Relaxed structures: Ga5Al2As4Sb3

In Ga5Al2As4Sb3, every Al atom was replaced by B or In. Each began in the structure of Ga5Al2As4Sb3, and the atoms and the lattice relaxed within its symmetry.

Ga5Al2As4Sb3 (R3m), relaxed in SOGGA11 (VASP):
{"group": "R3m", "cell": {"a": 4.157, "c": 71.383}, "sites": [["Al", "3a", 0, 0, 0.2816], ["Al", "3a", 0, 0, 0.8591], ["As", "3a", 0, 0, 0.4642], ["As", "3a", 0, 0, 0.605], ["As", "3a", 0, 0, 0.7526], ["As", "3a", 0, 0, 0.8933], ["Ga", "3a", 0, 0, 0.0001], ["Ga", "3a", 0, 0, 0.1412], ["Ga", "3a", 0, 0, 0.4297], ["Ga", "3a", 0, 0, 0.5703], ["Ga", "3a", 0, 0, 0.7183], ["Sb", "3a", 0, 0, 0.0372], ["Sb", "3a", 0, 0, 0.1783], ["Sb", "3a", 0, 0, 0.3192]]}

Ga5Al2As4Sb3 (R3m), relaxed in r2SCAN+D4+SOC (our DFT code):
{"group": "R3m", "cell": {"a": 4.14, "c": 71.099}, "sites": [["Al", "3a", 0, 0, 0.1411], ["Al", "3a", 0, 0, 0.7175], ["As", "3a", 0, 0, 0.1067], ["As", "3a", 0, 0, 0.2481], ["As", "3a", 0, 0, 0.3946], ["As", "3a", 0, 0, 0.5363], ["Ga", "3a", 0, 0, 0.2825], ["Ga", "3a", 0, 0, 0.4292], ["Ga", "3a", 0, 0, 0.5708], ["Ga", "3a", 0, 0, 0.8589], ["Ga", "3a", 0, 0, 0.9996], ["Sb", "3a", 0, 0, 0.68], ["Sb", "3a", 0, 0, 0.8218], ["Sb", "3a", 0, 0, 0.9628]]}

Ga5Al2As4Sb3 (R3m), relaxed in HSE12s (our DFT code):
{"group": "R3m", "cell": {"a": 4.158, "c": 71.393}, "sites": [["Al", "3a", 0, 0, 0.1411], ["Al", "3a", 0, 0, 0.7173], ["As", "3a", 0, 0, 0.1067], ["As", "3a", 0, 0, 0.2483], ["As", "3a", 0, 0, 0.3945], ["As", "3a", 0, 0, 0.5363], ["Ga", "3a", 0, 0, 0.2827], ["Ga", "3a", 0, 0, 0.4291], ["Ga", "3a", 0, 0, 0.5708], ["Ga", "3a", 0, 0, 0.8588], ["Ga", "3a", 0, 0, 0.9998], ["Sb", "3a", 0, 0, 0.68], ["Sb", "3a", 0, 0, 0.8217], ["Sb", "3a", 0, 0, 0.9628]]}

Ga5Al2As4Sb3 (R3m), relaxed in LDA (CP2K):
{"group": "R3m", "cell": {"a": 4.117, "c": 70.627}, "sites": [["Al", "3a", 0, 0, 0.2826], ["Al", "3a", 0, 0, 0.8587], ["As", "3a", 0, 0, 0.4638], ["As", "3a", 0, 0, 0.6054], ["As", "3a", 0, 0, 0.7518], ["As", "3a", 0, 0, 0.8933], ["Ga", "3a", 0, 0, 0.0003], ["Ga", "3a", 0, 0, 0.1411], ["Ga", "3a", 0, 0, 0.4292], ["Ga", "3a", 0, 0, 0.5707], ["Ga", "3a", 0, 0, 0.7174], ["Sb", "3a", 0, 0, 0.0372], ["Sb", "3a", 0, 0, 0.1782], ["Sb", "3a", 0, 0, 0.32]]}

Ga5B2As4Sb3 (R3m), relaxed in PBEsol (our DFT code):
{"group": "R3m", "cell": {"a": 3.961, "c": 68.736}, "sites": [["As", "3a", 0, 0, 0.4666], ["As", "3a", 0, 0, 0.6059], ["As", "3a", 0, 0, 0.7521], ["As", "3a", 0, 0, 0.8912], ["B", "3a", 0, 0, 0.281], ["B", "3a", 0, 0, 0.861], ["Ga", "3a", 0, 0, 0.1456], ["Ga", "3a", 0, 0, 0.431], ["Ga", "3a", 0, 0, 0.5703], ["Ga", "3a", 0, 0, 0.7168], ["Ga", "3a", 0, 0, 0.9964], ["Sb", "3a", 0, 0, 0.0342], ["Sb", "3a", 0, 0, 0.184], ["Sb", "3a", 0, 0, 0.3139]]}

Ga5In2As4Sb3 (R3m), relaxed in PBEsol (our DFT code):
{"group": "R3m", "cell": {"a": 4.225, "c": 72.735}, "sites": [["As", "3a", 0, 0, 0.4621], ["As", "3a", 0, 0, 0.6047], ["As", "3a", 0, 0, 0.7517], ["As", "3a", 0, 0, 0.8945], ["Ga", "3a", 0, 0, 0.0023], ["Ga", "3a", 0, 0, 0.1385], ["Ga", "3a", 0, 0, 0.4282], ["Ga", "3a", 0, 0, 0.571], ["Ga", "3a", 0, 0, 0.718], ["In", "3a", 0, 0, 0.2842], ["In", "3a", 0, 0, 0.8585], ["Sb", "3a", 0, 0, 0.0385], ["Sb", "3a", 0, 0, 0.175], ["Sb", "3a", 0, 0, 0.3229]]}

Ga5In2As4Sb3 (R3m), relaxed in SOGGA11 (VASP):
{"group": "R3m", "cell": {"a": 4.238, "c": 73.234}, "sites": [["As", "3a", 0, 0, 0.4621], ["As", "3a", 0, 0, 0.6041], ["As", "3a", 0, 0, 0.7523], ["As", "3a", 0, 0, 0.8947], ["Ga", "3a", 0, 0, 0.0027], ["Ga", "3a", 0, 0, 0.1379], ["Ga", "3a", 0, 0, 0.4283], ["Ga", "3a", 0, 0, 0.5705], ["Ga", "3a", 0, 0, 0.7187], ["In", "3a", 0, 0, 0.284], ["In", "3a", 0, 0, 0.8586], ["Sb", "3a", 0, 0, 0.0389], ["Sb", "3a", 0, 0, 0.1742], ["Sb", "3a", 0, 0, 0.3229]]}

Ga5In2As4Sb3 (R3m), relaxed in r2SCAN+D4+SOC (our DFT code):
{"group": "R3m", "cell": {"a": 4.22, "c": 72.688}, "sites": [["As", "3a", 0, 0, 0.1056], ["As", "3a", 0, 0, 0.2483], ["As", "3a", 0, 0, 0.3953], ["As", "3a", 0, 0, 0.5379], ["Ga", "3a", 0, 0, 0.282], ["Ga", "3a", 0, 0, 0.429], ["Ga", "3a", 0, 0, 0.5717], ["Ga", "3a", 0, 0, 0.8614], ["Ga", "3a", 0, 0, 0.9976], ["In", "3a", 0, 0, 0.1417], ["In", "3a", 0, 0, 0.7158], ["Sb", "3a", 0, 0, 0.6771], ["Sb", "3a", 0, 0, 0.8251], ["Sb", "3a", 0, 0, 0.9614]]}

Ga5In2As4Sb3 (R3m), relaxed in HSE12s (our DFT code):
{"group": "R3m", "cell": {"a": 4.238, "c": 72.974}, "sites": [["As", "3a", 0, 0, 0.4623], ["As", "3a", 0, 0, 0.6047], ["As", "3a", 0, 0, 0.7515], ["As", "3a", 0, 0, 0.8942], ["Ga", "3a", 0, 0, 0.0022], ["Ga", "3a", 0, 0, 0.1392], ["Ga", "3a", 0, 0, 0.4284], ["Ga", "3a", 0, 0, 0.571], ["Ga", "3a", 0, 0, 0.7178], ["In", "3a", 0, 0, 0.2841], ["In", "3a", 0, 0, 0.8581], ["Sb", "3a", 0, 0, 0.0384], ["Sb", "3a", 0, 0, 0.1754], ["Sb", "3a", 0, 0, 0.3227]]}

Ga5In2As4Sb3 (R3m), relaxed in LDA (CP2K):
{"group": "R3m", "cell": {"a": 4.195, "c": 72.144}, "sites": [["As", "3a", 0, 0, 0.4621], ["As", "3a", 0, 0, 0.6048], ["As", "3a", 0, 0, 0.7516], ["As", "3a", 0, 0, 0.8945], ["Ga", "3a", 0, 0, 0.0023], ["Ga", "3a", 0, 0, 0.1386], ["Ga", "3a", 0, 0, 0.4282], ["Ga", "3a", 0, 0, 0.571], ["Ga", "3a", 0, 0, 0.7178], ["In", "3a", 0, 0, 0.2843], ["In", "3a", 0, 0, 0.8584], ["Sb", "3a", 0, 0, 0.0385], ["Sb", "3a", 0, 0, 0.175], ["Sb", "3a", 0, 0, 0.3229]]}
